Relaxed structures from a DFT study of B on Hf's site in HfS2 (P-3m1)

They can include metastable forms and reference structures, such as a clean host or a free molecule. Learned potentials proposed many of the starting structures, and made any amorphous part.

A periodic cell (BHf17S36, charge -1), relaxed in r2SCAN+rVV10:
54
Lattice="10.8913 0 0 5.4457 9.4321 0 0 0 11.7602" pbc="T T T"
Hf 7.41 0.016 0.027
Hf 9.13 3.008 0.025
Hf 10.905 6.274 -0.001
Hf 12.61 3.094 0.132
Hf 14.495 6.375 0.153
S 7.094 8.499 1.193
S 3.656 2.064 1.428
S 7.235 2.116 1.445
S 5.494 5.243 1.439
S 9.077 5.281 1.432
S 10.869 8.374 1.436
S 10.878 2.216 1.518
S 12.713 5.235 1.481
S 14.426 8.347 1.517
S 1.808 1.054 4.443
S 5.437 1.057 4.45
S 9.067 1.055 4.445
S 7.252 4.199 4.449
S 5.439 7.344 4.443
S 9.065 7.346 4.445
S 3.622 4.2 4.451
S 10.882 4.202 4.454
S 12.696 7.344 4.455
Hf 3.622 0.01 5.88
Hf 7.258 0.009 5.879
Hf 10.881 0.008 5.874
Hf 9.067 3.145 5.878
Hf 12.693 3.148 5.879
Hf 5.439 3.15 5.883
Hf 7.249 6.292 5.879
Hf 10.883 6.295 5.882
Hf 14.512 6.299 5.88
S 3.619 2.104 7.316
S 7.251 2.104 7.308
S 10.882 2.099 7.311
S 5.434 5.25 7.317
S 9.064 5.245 7.31
S 12.7 5.245 7.311
S 7.253 8.39 7.303
S 10.882 8.394 7.311
S 14.516 8.393 7.312
S 5.44 1.066 10.298
S 8.946 1.127 10.29
S 7.252 4.206 10.305
S 10.922 4.164 10.346
S 9.147 7.302 10.304
S 1.705 0.866 10.359
S 3.588 4.23 10.403
S 12.761 7.327 10.353
S 5.556 7.548 10.371
B 6.454 8.864 11.285
Hf 5.411 3.165 11.728
Hf 7.312 6.177 11.732
Hf 9.22 9.43 11.722

A periodic cell (BHf17S36, charge +1), relaxed in r2SCAN+rVV10:
54
Lattice="10.8913 0 0 5.4457 9.4321 0 0 0 11.7602" pbc="T T T"
Hf 5.42 3.191 0.069
Hf 12.772 3.312 0.136
Hf 9.066 9.417 0.061
Hf 9.062 3.135 0.169
B 1.024 0.634 0.548
S 14.689 8.782 0.8
S 5.38 5.405 1.327
S 9.008 5.233 1.43
S 12.786 5.416 1.382
S 7.101 8.564 1.417
S 11.077 1.964 1.537
S 3.688 2.139 1.505
S 7.189 2.059 1.464
S 10.841 8.333 1.48
S 5.433 1.019 4.432
S 9.063 1.024 4.437
S 3.609 4.164 4.438
S 7.246 4.161 4.432
S 10.879 4.164 4.439
S 5.425 7.321 4.431
S 9.059 7.315 4.432
S 12.695 7.317 4.428
S 1.804 1.029 4.457
Hf 5.43 3.113 5.862
Hf 9.06 3.12 5.875
Hf 12.692 3.122 5.885
Hf 3.615 6.263 5.867
Hf 7.242 6.263 5.862
Hf 10.876 6.268 5.868
Hf 9.066 9.41 5.873
Hf 12.691 9.408 5.87
Hf 16.321 9.41 5.879
S 3.616 2.07 7.314
S 7.247 2.067 7.312
S 10.87 2.071 7.325
S 5.43 5.203 7.285
S 9.061 5.221 7.304
S 12.688 5.222 7.307
S 7.251 8.358 7.3
S 10.877 8.358 7.304
S 14.502 8.36 7.303
S 5.513 7.092 10.034
S 12.554 7.338 10.23
S 5.319 1.118 10.302
S 3.599 4.104 10.287
S 9.069 7.398 10.326
S 7.356 4.059 10.36
S 10.863 4.093 10.419
S 1.625 1.017 10.62
S 9.245 0.583 10.822
Hf 3.695 6.373 11.413
Hf 7.169 6.281 11.551
Hf 10.847 6.252 11.725
Hf 12.439 9.429 11.705

A periodic cell (BHf17S36, atomic moments summing to 0.6 μB), relaxed in r2SCAN+rVV10:
54
Lattice="10.8913 0 0 5.4457 9.4321 0 0 0 11.7602" pbc="T T T"
Hf 7.344 0.001 0.053
Hf 9.124 3.062 0.081
Hf 12.634 3.102 0.103
Hf 14.491 6.329 0.094
S 7.096 8.492 1.195
S 3.647 2.06 1.429
S 5.483 5.247 1.428
S 9.074 5.298 1.446
S 10.849 8.363 1.447
S 7.231 2.11 1.463
S 10.876 2.209 1.509
S 12.713 5.242 1.472
S 14.44 8.367 1.473
S 1.811 1.06 4.443
S 9.069 1.058 4.441
S 10.887 4.199 4.45
S 5.438 7.343 4.441
S 9.068 7.349 4.446
S 12.71 7.348 4.442
S 5.444 1.067 4.452
S 3.633 4.198 4.451
S 7.249 4.194 4.452
Hf 3.628 0.015 5.881
Hf 7.26 0.01 5.876
Hf 10.883 0.009 5.871
Hf 9.071 3.148 5.875
Hf 5.438 3.153 5.894
Hf 12.703 3.153 5.881
Hf 7.25 6.292 5.879
Hf 10.889 6.296 5.878
Hf 14.517 6.296 5.883
S 3.621 2.106 7.327
S 7.261 2.101 7.322
S 10.887 2.103 7.309
S 9.073 5.249 7.305
S 5.437 5.253 7.324
S 12.702 5.251 7.313
S 7.255 8.392 7.302
S 10.888 8.394 7.307
S 14.516 8.393 7.311
S 5.448 1.07 10.295
S 8.966 1.109 10.334
S 7.256 4.176 10.31
S 10.91 4.155 10.349
S 9.134 7.304 10.299
S 12.749 7.337 10.344
S 1.692 0.866 10.356
S 3.594 4.216 10.382
S 5.539 7.553 10.381
B 6.453 8.864 11.291
Hf 3.768 0 11.719
Hf 7.313 6.174 11.725
Hf 10.901 6.274 11.74
Hf 5.417 3.156 11.753

A periodic cell (BHf17S36, charge +1), relaxed in r2SCAN+rVV10:
54
Lattice="10.8913 0 0 5.4457 9.4321 0 0 0 11.7602" pbc="T T T"
Hf 5.438 3.236 -0.001
Hf 7.036 0.017 0.074
Hf 12.768 3.323 0.06
B 0.615 0.514 0.276
Hf 9.117 3.379 0.32
S 7.029 8.581 1.241
S 5.457 5.364 1.33
S 11.015 1.997 1.421
S 3.667 2.136 1.407
S 7.284 2.082 1.44
S 12.779 5.392 1.36
S 10.789 8.417 1.446
S 9.057 5.425 1.499
S 14.402 8.387 1.504
S 1.804 1.045 4.414
S 5.439 1.034 4.399
S 9.068 1.048 4.415
S 3.611 4.185 4.402
S 7.253 4.18 4.399
S 10.881 4.184 4.404
S 5.433 7.342 4.4
S 9.063 7.342 4.398
S 12.702 7.34 4.392
Hf 3.619 0.001 5.842
Hf 7.252 0 5.844
Hf 5.431 3.127 5.823
Hf 9.063 3.14 5.85
Hf 12.694 3.137 5.845
Hf 7.247 6.284 5.825
Hf 10.877 6.287 5.835
Hf 14.516 6.283 5.835
Hf 16.327 9.431 5.847
S 5.437 5.216 7.241
S 3.619 2.091 7.282
S 7.246 2.091 7.279
S 10.875 2.094 7.289
S 9.065 5.243 7.27
S 12.692 5.243 7.27
S 7.254 8.377 7.266
S 10.883 8.379 7.27
S 14.51 8.379 7.281
S 5.596 6.897 9.942
S 5.434 1.098 10.305
S 3.63 4.19 10.283
S 9.113 7.417 10.262
S 12.637 7.45 10.266
S 7.452 4.037 10.385
S 10.829 4.184 10.42
S 1.552 1.078 10.464
Hf 7.205 6.339 11.524
Hf 3.757 6.488 11.524
S 15.134 9.192 11.496
Hf 3.526 0.067 11.668
Hf 10.909 6.35 11.706

A periodic cell (BHf17S36, atomic moments summing to 0.7 μB), relaxed in r2SCAN+rVV10:
54
Lattice="10.8913 0 0 5.4457 9.4321 0 0 0 11.7602" pbc="T T T"
Hf 5.44 3.196 0.017
Hf 7.285 6.34 0.027
Hf 10.89 6.282 0.025
Hf 7.305 0.004 0.088
Hf 14.507 6.448 0.17
S 10.866 1.508 0.856
S 3.643 2.123 1.431
S 7.298 2.167 1.442
S 9.063 5.211 1.412
S 7.304 8.556 1.369
S 12.679 5.159 1.46
S 5.485 5.294 1.451
S 10.873 8.362 1.469
S 14.311 8.353 1.613
S 9.075 1.067 4.449
S 10.888 4.201 4.443
S 9.067 7.351 4.45
S 1.807 1.068 4.452
S 5.443 1.072 4.463
S 3.625 4.209 4.462
S 7.252 4.204 4.461
S 12.704 7.346 4.459
S 5.44 7.353 4.455
Hf 3.622 0.017 5.886
Hf 7.262 0.012 5.884
Hf 10.884 0.016 5.888
Hf 5.434 3.167 5.896
Hf 9.076 3.157 5.881
Hf 12.698 3.158 5.891
Hf 7.251 6.303 5.889
Hf 10.883 6.297 5.881
Hf 14.518 6.308 5.895
S 3.62 2.11 7.328
S 7.26 2.111 7.318
S 10.886 2.11 7.323
S 5.439 5.263 7.333
S 9.072 5.254 7.316
S 12.698 5.255 7.32
S 7.254 8.397 7.318
S 10.887 8.397 7.312
S 14.519 8.399 7.326
S 8.812 1.134 10.186
S 1.884 0.91 10.332
S 5.494 1.111 10.336
S 10.919 4.198 10.325
S 7.23 4.287 10.306
S 9.121 7.319 10.324
S 3.64 4.265 10.36
S 12.74 7.341 10.379
S 5.47 7.884 10.748
Hf 9.05 3.09 11.635
Hf 3.755 0.009 11.737
Hf 1.865 3.155 11.708
B 6.308 9.407 11.695

A periodic cell (BHf17S36, atomic moments summing to 0.6 μB), relaxed in r2SCAN+rVV10:
54
Lattice="10.8913 0 0 5.4457 9.4321 0 0 0 11.7602" pbc="T T T"
Hf 12.725 3.249 0.044
Hf 10.825 6.258 0.025
Hf 9.17 9.405 0.039
Hf 5.413 3.133 0.051
B 0.974 0.561 0.464
S 10.951 1.867 1.387
S 7.27 2.078 1.429
S 8.999 5.202 1.39
S 5.432 5.273 1.42
S 14.405 8.33 1.408
S 7.092 8.558 1.393
S 3.65 2.11 1.477
S 12.669 5.246 1.464
S 10.863 8.357 1.466
S 9.063 1.014 4.443
S 10.878 4.156 4.438
S 5.427 7.312 4.446
S 9.056 7.309 4.44
S 12.699 7.31 4.435
S 1.799 1.018 4.451
S 5.431 1.016 4.45
S 3.612 4.161 4.452
S 7.241 4.16 4.455
Hf 1.797 3.112 5.881
Hf 5.424 3.112 5.885
Hf 9.063 3.108 5.874
Hf 3.615 6.263 5.88
Hf 7.24 6.264 5.88
Hf 10.874 6.258 5.867
Hf 5.43 9.403 5.886
Hf 9.059 9.403 5.879
Hf 12.696 9.401 5.879
S 3.607 2.06 7.324
S 7.248 2.063 7.312
S 10.876 2.066 7.319
S 5.427 5.209 7.31
S 9.063 5.212 7.303
S 12.687 5.212 7.305
S 10.876 8.349 7.304
S 7.245 8.357 7.318
S 14.506 8.353 7.314
S 5.358 1.07 10.322
S 8.937 1.072 10.271
S 3.598 4.114 10.323
S 7.227 4.169 10.297
S 10.894 4.177 10.343
S 5.396 7.209 10.262
S 12.637 7.305 10.304
S 9.064 7.354 10.336
S 1.613 0.936 10.564
Hf 9.018 3.077 11.68
Hf 7.162 6.288 11.654
Hf 14.534 6.348 11.682
Hf 12.752 9.419 11.695

A periodic cell (BHf17S36, charge -1), relaxed in r2SCAN+rVV10:
54
Lattice="10.8913 0 0 5.4457 9.4321 0 0 0 11.7602" pbc="T T T"
Hf 5.444 3.142 0.028
Hf 10.887 6.286 0.145
B 0.005 0.007 1.263
S 10.893 1.842 1.385
S 3.624 2.095 1.439
S 7.272 2.095 1.435
S 9.021 5.208 1.408
S 12.76 5.206 1.409
S 5.448 5.254 1.434
S 10.889 8.449 1.411
S 7.039 8.517 1.388
S 14.751 8.52 1.395
S 1.811 1.044 4.47
S 5.448 1.042 4.455
S 9.083 1.043 4.47
S 3.626 4.195 4.455
S 7.268 4.193 4.454
S 10.894 4.189 4.453
S 5.447 7.343 4.468
S 9.076 7.338 4.454
S 12.711 7.337 4.451
Hf 0.001 -0.001 5.924
Hf 3.633 0.001 5.894
Hf 1.817 3.143 5.893
Hf 5.446 3.143 5.878
Hf 9.077 3.143 5.892
Hf 3.631 6.287 5.89
Hf 7.262 6.286 5.89
Hf 10.894 6.287 5.881
Hf 12.706 9.431 5.893
S 3.636 2.097 7.315
S 7.257 2.097 7.313
S 10.893 2.104 7.33
S 5.446 5.234 7.313
S 9.081 5.241 7.321
S 12.704 5.241 7.323
S 7.27 8.377 7.329
S 10.893 8.378 7.324
S 14.515 8.377 7.329
S 8.953 1.116 10.242
S 5.442 7.197 10.241
S 1.931 1.113 10.251
S 5.449 1.08 10.317
S 3.658 4.183 10.317
S 7.236 4.181 10.32
S 10.895 4.204 10.375
S 9.088 7.336 10.376
S 12.693 7.331 10.371
Hf 3.581 0.067 11.661
Hf 7.321 0.059 11.665
Hf 1.849 3.066 11.656
Hf 9.048 3.059 11.656
Hf 3.712 6.314 11.665
Hf 7.173 6.312 11.658

A periodic cell (BHf35S72, charge -1), relaxed in r2SCAN+rVV10:
108
Lattice="10.8913 -6.2881 -5.8801 0 12.5762 -5.8801 10.8913 6.2881 5.8801" pbc="T T T"
S 10.94 -2.142 -7.274
S 9.098 1.031 -7.298
S 12.708 1.028 -7.31
S 7.274 4.18 -7.288
S 10.908 4.181 -7.304
S 14.532 4.187 -7.319
S 5.469 7.305 -7.293
S 9.097 7.323 -7.293
S 12.725 7.327 -7.305
S 16.355 7.346 -7.309
S 3.709 10.436 -7.314
S 7.299 10.474 -7.291
S 10.91 10.474 -7.288
S 14.547 10.471 -7.298
S 18.216 10.46 -7.272
B 1.01 11.993 -6.329
Hf 9.132 -3.271 -5.852
Hf 7.294 -0.06 -5.86
Hf 10.884 -0.047 -5.854
Hf 5.475 3.107 -5.854
Hf 9.093 3.124 -5.867
Hf 12.725 3.116 -5.876
Hf 3.671 6.225 -5.852
Hf 7.294 6.27 -5.861
Hf 10.923 6.27 -5.873
Hf 14.555 6.286 -5.875
Hf 5.493 9.402 -5.883
Hf 9.109 9.411 -5.861
Hf 12.732 9.427 -5.866
Hf 16.369 9.462 -5.853
Hf 7.338 12.574 -5.853
Hf 10.941 12.57 -5.855
Hf 14.59 12.578 -5.859
Hf 18.29 12.59 -5.851
Hf 12.606 -3.198 -5.695
Hf 19.961 9.545 -5.69
S 1.667 11.616 -4.658
S 14.542 2.075 -4.458
S 16.365 5.233 -4.457
S 9.079 -1.03 -4.426
S 12.734 -1.031 -4.41
S 7.276 2.095 -4.431
S 10.914 2.082 -4.441
S 5.468 5.233 -4.417
S 9.104 5.226 -4.433
S 12.735 5.224 -4.446
S 3.661 8.378 -4.429
S 7.292 8.367 -4.425
S 10.919 8.367 -4.432
S 14.544 8.371 -4.439
S 18.149 8.352 -4.407
S 5.467 11.505 -4.433
S 9.095 11.512 -4.419
S 12.715 11.515 -4.431
S 16.323 11.517 -4.425
S 10.883 -4.088 -4.342
S 19.872 11.485 -4.34
S 1.715 0.849 -1.367
S 5.482 1.038 -1.443
S 9.095 1.044 -1.416
S 12.707 1.037 -1.417
S 16.336 1.035 -1.418
S 19.875 1.1 -1.425
S 3.596 4.131 -1.392
S 7.272 4.181 -1.418
S 10.897 4.184 -1.416
S 14.529 4.189 -1.425
S 18.162 4.199 -1.418
S 5.463 7.321 -1.431
S 9.094 7.327 -1.422
S 12.715 7.337 -1.415
S 16.346 7.342 -1.416
S 7.283 10.474 -1.429
S 10.907 10.478 -1.416
S 14.535 10.469 -1.415
S 12.733 13.599 -1.442
S 9.111 13.686 -1.388
S 11.014 16.956 -1.365
Hf 3.762 -0.009 -0.016
Hf 9.085 3.144 0.024
Hf 12.732 3.13 0.007
Hf 16.382 3.117 -0.012
Hf 5.429 3.154 0.004
Hf 3.623 6.247 -0.031
Hf 7.274 6.284 0.007
Hf 10.91 6.277 0.016
Hf 14.546 6.273 0.007
Hf 5.454 9.427 -0.002
Hf 9.086 9.423 0.009
Hf 12.713 9.425 0.025
Hf 7.291 12.602 -0.029
Hf 10.875 12.585 0.007
Hf 12.779 15.612 -0.013
S 7.271 2.089 1.442
S 14.534 2.099 1.444
S 5.452 5.23 1.433
S 9.085 5.237 1.448
S 12.722 5.23 1.439
S 16.34 5.228 1.443
S 7.267 8.38 1.433
S 10.9 8.377 1.448
S 9.088 11.528 1.434
S 12.72 11.525 1.444
S 3.671 2.037 1.45
S 10.905 2.095 1.451
S 18.14 2.103 1.477
S 14.53 8.373 1.452
S 10.964 14.668 1.453

A periodic cell (BHf35S72, charge +1), relaxed in r2SCAN+rVV10:
108
Lattice="10.8913 -6.2881 -5.8801 0 12.5762 -5.8801 10.8913 6.2881 5.8801" pbc="T T T"
S 9.089 1.082 -7.306
S 12.729 1.093 -7.321
S 7.264 4.239 -7.299
S 10.903 4.236 -7.299
S 14.536 4.236 -7.302
S 5.441 7.368 -7.265
S 9.073 7.371 -7.278
S 12.713 7.359 -7.287
S 16.341 7.355 -7.307
S 7.251 10.51 -7.283
S 10.88 10.495 -7.305
S 14.514 10.504 -7.302
S 3.673 10.553 -7.318
S 18.079 10.572 -7.322
S 10.832 -2.104 -7.21
Hf 7.234 0.09 -5.901
Hf 10.953 0.105 -5.907
Hf 14.568 0.062 -5.868
Hf 5.433 3.206 -5.85
Hf 9.086 3.198 -5.874
Hf 12.731 3.208 -5.869
Hf 16.371 3.205 -5.858
Hf 10.892 6.331 -5.852
Hf 16.34 9.393 -5.876
Hf 12.704 9.453 -5.875
Hf 12.758 -3.049 -5.823
Hf 3.619 6.347 -5.795
Hf 7.258 6.334 -5.839
Hf 14.534 6.315 -5.849
Hf 18.198 6.367 -5.847
Hf 5.418 9.459 -5.84
Hf 9.061 9.466 -5.847
Hf 17.936 12.529 -5.753
B 11.513 -5.768 -5.554
Hf 9.125 -2.908 -5.586
S 1.584 11.73 -4.594
S 18.219 8.466 -4.508
S 11.013 -4.274 -4.411
S 12.717 -0.973 -4.429
S 7.283 2.116 -4.439
S 10.902 2.134 -4.441
S 14.53 2.135 -4.439
S 5.471 5.249 -4.4
S 9.084 5.266 -4.422
S 12.713 5.27 -4.421
S 16.352 5.277 -4.425
S 7.257 8.426 -4.41
S 10.894 8.423 -4.425
S 14.523 8.419 -4.425
S 3.589 8.455 -4.442
S 16.261 11.521 -4.374
S 19.883 11.514 -4.351
S 5.414 11.582 -4.421
S 9.07 11.578 -4.437
S 12.695 11.564 -4.444
S 9.105 -0.919 -4.327
S 11.036 16.387 -1.758
S 12.702 1.081 -1.454
S 9.075 13.63 -1.456
S 5.413 1.089 -1.428
S 9.054 1.081 -1.436
S 16.37 1.075 -1.399
S 3.625 4.228 -1.422
S 7.269 4.234 -1.429
S 10.901 4.233 -1.431
S 14.569 4.213 -1.416
S 5.462 7.381 -1.422
S 9.092 7.381 -1.419
S 12.722 7.378 -1.409
S 16.349 7.364 -1.43
S 7.276 10.516 -1.409
S 10.907 10.506 -1.408
S 14.53 10.508 -1.385
S 12.76 13.54 -1.44
S 18.277 4.155 -1.325
S 1.589 1.043 -1.25
S 20.587 -0.198 -0.227
Hf 12.652 15.749 -0.168
Hf 9.202 15.877 -0.219
Hf 3.631 0.026 0.022
Hf 7.248 0.031 0.006
Hf 10.863 0.026 -0.016
Hf 14.442 0.021 -0.02
Hf 5.46 3.181 0.008
Hf 9.08 3.184 -0.003
Hf 12.706 3.182 -0.006
Hf 7.28 6.329 0.006
Hf 10.898 6.332 0.011
Hf 14.516 6.321 0.017
Hf 9.088 9.482 0.018
Hf 12.711 9.479 0.041
Hf 10.893 12.629 0.003
Hf 16.342 3.189 0.054
S 7.267 2.132 1.436
S 10.898 2.115 1.4
S 14.522 2.116 1.434
S 5.459 5.282 1.44
S 9.086 5.272 1.444
S 12.72 5.262 1.435
S 16.363 5.279 1.449
S 10.886 14.781 1.361
S 3.657 2.142 1.452
S 18.204 2.076 1.451
S 7.276 8.416 1.457
S 10.895 8.408 1.464
S 14.535 8.401 1.463
S 9.096 11.576 1.458
S 12.688 11.565 1.483

A periodic cell (BHf35S72, atomic moments summing to 0.6 μB), relaxed in r2SCAN+rVV10:
108
Lattice="10.8913 -6.2881 -5.8801 0 12.5762 -5.8801 10.8913 6.2881 5.8801" pbc="T T T"
S 18.095 10.462 -7.384
S 10.933 -2.098 -7.308
S 9.066 1.045 -7.306
S 12.697 1.053 -7.31
S 7.254 4.203 -7.316
S 10.876 4.2 -7.316
S 14.511 4.205 -7.312
S 9.063 7.341 -7.317
S 12.697 7.345 -7.304
S 16.321 7.336 -7.307
S 5.424 7.35 -7.305
S 3.637 10.539 -7.309
S 7.248 10.491 -7.311
S 10.884 10.485 -7.313
S 14.501 10.488 -7.308
Hf 10.86 -0.002 -5.877
Hf 14.536 0.057 -5.892
Hf 9.068 3.151 -5.877
Hf 12.691 3.155 -5.888
Hf 16.34 3.178 -5.88
Hf 7.25 6.3 -5.878
Hf 10.883 6.298 -5.878
Hf 14.515 6.304 -5.869
Hf 18.149 6.329 -5.866
Hf 5.414 9.428 -5.877
Hf 9.064 9.435 -5.889
Hf 12.704 9.44 -5.87
Hf 16.339 9.449 -5.874
Hf 14.542 12.575 -5.868
Hf 12.761 -3.03 -5.846
Hf 7.268 -0.015 -5.849
Hf 3.609 6.325 -5.846
Hf 3.745 12.589 -5.847
S 10.993 -4.38 -4.488
S 9.087 -1.114 -4.473
S 3.567 8.449 -4.473
S 18.149 8.405 -4.461
S 16.339 11.538 -4.461
S 19.861 11.482 -4.501
S 1.691 11.732 -4.487
S 12.703 -1.02 -4.419
S 7.256 2.103 -4.445
S 10.883 2.099 -4.449
S 14.509 2.105 -4.447
S 9.063 5.248 -4.447
S 12.69 5.242 -4.446
S 16.322 5.242 -4.438
S 5.438 5.253 -4.444
S 7.246 8.397 -4.449
S 10.872 8.391 -4.447
S 14.51 8.392 -4.438
S 5.456 11.534 -4.419
S 9.065 11.535 -4.449
S 12.687 11.536 -4.439
S 19.895 1.049 -1.483
S 16.269 1.074 -1.454
S 18.138 4.204 -1.45
S 9.052 13.574 -1.454
S 10.845 16.728 -1.484
S 5.439 1.073 -1.438
S 9.072 1.059 -1.444
S 12.692 1.061 -1.425
S 3.635 4.197 -1.438
S 7.271 4.213 -1.442
S 10.899 4.209 -1.433
S 14.519 4.206 -1.425
S 5.44 7.349 -1.442
S 16.343 7.339 -1.417
S 9.082 7.357 -1.432
S 12.708 7.352 -1.424
S 7.252 10.483 -1.423
S 10.889 10.493 -1.423
S 14.514 10.506 -1.416
S 12.698 13.627 -1.449
S 1.649 0.966 -1.2
Hf 18.188 0.014 -0.114
Hf 19.936 3.056 -0.131
Hf 9.093 15.767 -0.116
Hf 12.602 15.761 -0.132
Hf 7.305 0.005 -0.012
Hf 10.91 0.007 -0.002
Hf 16.33 3.134 0.004
Hf 5.474 3.177 0.016
Hf 9.085 3.165 -0.008
Hf 12.704 3.152 0.007
Hf 7.271 6.308 -0.007
Hf 10.896 6.306 0.007
Hf 14.525 6.296 0.006
Hf 9.069 9.45 0.009
Hf 16.325 9.44 0.001
Hf 12.702 9.454 0.007
Hf 10.868 12.599 0.005
B 1.002 0.592 0.471
S 3.689 2.144 1.449
S 7.277 2.104 1.424
S 10.885 2.106 1.433
S 14.521 2.107 1.443
S 18.177 2.09 1.395
S 16.333 5.239 1.442
S 5.447 5.272 1.425
S 9.072 5.252 1.427
S 12.703 5.253 1.442
S 7.255 8.395 1.434
S 10.888 8.396 1.443
S 14.517 8.396 1.445
S 9.072 11.546 1.445
S 12.691 11.548 1.444
S 10.886 14.721 1.394

A periodic cell (BHf35S72, charge -1), relaxed in r2SCAN+rVV10:
108
Lattice="10.8913 -6.2881 -5.8801 0 12.5762 -5.8801 10.8913 6.2881 5.8801" pbc="T T T"
B 10.892 6.29 -10.6
S 10.891 -2.109 -7.354
S 3.618 10.488 -7.352
S 18.164 10.488 -7.353
S 9.085 1.034 -7.315
S 12.698 1.034 -7.315
S 7.272 4.2 -7.335
S 10.891 4.191 -7.327
S 14.511 4.2 -7.335
S 9.074 7.339 -7.326
S 12.709 7.339 -7.326
S 5.437 7.353 -7.314
S 16.346 7.353 -7.314
S 7.243 10.482 -7.314
S 10.891 10.469 -7.334
S 14.54 10.482 -7.314
Hf 10.891 -0.055 -5.862
Hf 7.281 -0.014 -5.876
Hf 14.502 -0.014 -5.877
Hf 9.08 3.132 -5.898
Hf 12.703 3.132 -5.898
Hf 3.627 6.315 -5.876
Hf 7.252 6.299 -5.897
Hf 10.892 6.29 -5.887
Hf 14.532 6.3 -5.897
Hf 18.156 6.315 -5.875
Hf 9.062 9.437 -5.897
Hf 12.72 9.437 -5.897
Hf 5.398 9.462 -5.862
Hf 16.385 9.462 -5.862
Hf 7.238 12.568 -5.876
Hf 14.545 12.568 -5.876
S 10.892 -4.446 -4.589
S 1.594 11.658 -4.586
S 20.189 11.658 -4.585
S 9.075 -1.127 -4.494
S 12.708 -1.127 -4.494
S 7.26 2.1 -4.468
S 10.891 2.085 -4.463
S 14.522 2.1 -4.468
S 5.448 5.239 -4.467
S 9.074 5.24 -4.468
S 12.709 5.24 -4.468
S 16.335 5.239 -4.467
S 3.562 8.425 -4.493
S 7.25 8.392 -4.462
S 10.891 8.388 -4.468
S 14.532 8.392 -4.462
S 18.221 8.425 -4.493
S 9.079 11.529 -4.467
S 12.704 11.529 -4.467
S 5.378 11.571 -4.493
S 16.405 11.571 -4.493
S 1.951 1.127 -1.608
S 19.832 1.126 -1.608
S 10.891 16.615 -1.607
S 9.068 1.038 -1.452
S 12.715 1.038 -1.452
S 5.499 1.073 -1.482
S 16.284 1.073 -1.481
S 3.678 4.228 -1.483
S 7.27 4.199 -1.467
S 10.891 4.191 -1.467
S 14.513 4.199 -1.467
S 18.105 4.228 -1.483
S 5.432 7.336 -1.452
S 9.074 7.339 -1.466
S 12.709 7.339 -1.466
S 16.351 7.337 -1.452
S 7.255 10.495 -1.452
S 10.891 10.472 -1.467
S 14.528 10.495 -1.452
S 9.07 13.569 -1.481
S 12.713 13.569 -1.482
Hf 3.57 0.087 -0.18
Hf 18.213 0.086 -0.179
Hf 19.924 3.05 -0.182
Hf 1.859 3.05 -0.182
Hf 9.18 15.732 -0.179
Hf 12.602 15.732 -0.179
Hf 10.891 -0.003 -0.037
Hf 9.079 3.14 -0.035
Hf 12.704 3.14 -0.034
Hf 5.458 3.152 -0.033
Hf 16.326 3.152 -0.033
Hf 7.257 6.295 -0.034
Hf 10.891 6.29 -0.028
Hf 14.526 6.295 -0.034
Hf 5.442 9.436 -0.037
Hf 9.07 9.435 -0.034
Hf 12.713 9.435 -0.034
Hf 16.341 9.436 -0.037
Hf 10.892 12.564 -0.032
S 3.624 2.094 1.365
S 7.263 2.108 1.413
S 10.891 2.092 1.394
S 14.519 2.108 1.413
S 18.159 2.093 1.365
S 5.455 5.239 1.413
S 9.077 5.242 1.392
S 12.706 5.242 1.392
S 16.328 5.239 1.413
S 7.256 8.389 1.394
S 10.892 8.385 1.392
S 14.527 8.389 1.394
S 9.084 11.522 1.414
S 12.7 11.523 1.413
S 10.891 14.682 1.366

A periodic cell (BHf17S36, charge -1), relaxed in r2SCAN+rVV10:
54
Lattice="10.8913 0 0 5.4457 9.4321 0 0 0 11.7602" pbc="T T T"
Hf 3.587 0.004 0.009
Hf 7.169 0.006 0.022
B 10.072 0.013 0.03
Hf 10.921 6.254 0.042
Hf 14.519 6.302 0.023
Hf 7.28 6.468 0.2
S 10.874 1.554 1.018
S 3.615 2.135 1.408
S 7.236 2.125 1.444
S 12.733 5.183 1.407
S 14.503 8.532 1.408
S 9.129 5.134 1.474
S 5.424 5.254 1.461
S 10.916 8.349 1.457
S 7.555 8.332 1.628
S 1.832 1.051 4.458
S 5.468 1.055 4.458
S 9.093 1.057 4.457
S 3.652 4.195 4.457
S 7.284 4.195 4.454
S 10.91 4.188 4.455
S 5.468 7.34 4.461
S 9.1 7.333 4.475
S 12.727 7.34 4.459
Hf 0.016 0.006 5.889
Hf 3.649 0.005 5.89
Hf 7.281 0.007 5.892
Hf 1.837 3.143 5.888
Hf 9.094 3.147 5.891
Hf 5.471 3.152 5.887
Hf 3.654 6.289 5.889
Hf 7.283 6.287 5.894
Hf 10.912 6.284 5.895
S 3.657 2.107 7.309
S 7.28 2.101 7.329
S 10.908 2.1 7.323
S 5.465 5.245 7.329
S 9.097 5.237 7.326
S 12.73 5.238 7.321
S 7.276 8.383 7.318
S 10.914 8.385 7.322
S 14.539 8.383 7.321
S 2.086 1.096 10.161
S 5.473 1.082 10.331
S 10.876 4.17 10.322
S 3.679 4.286 10.3
S 12.682 7.311 10.339
S 9.055 0.896 10.387
S 7.291 4.263 10.38
S 9.058 7.299 10.376
S 5.429 7.884 10.79
Hf 1.846 2.97 11.586
Hf 5.485 3.187 11.739
Hf 9.088 3.121 11.751
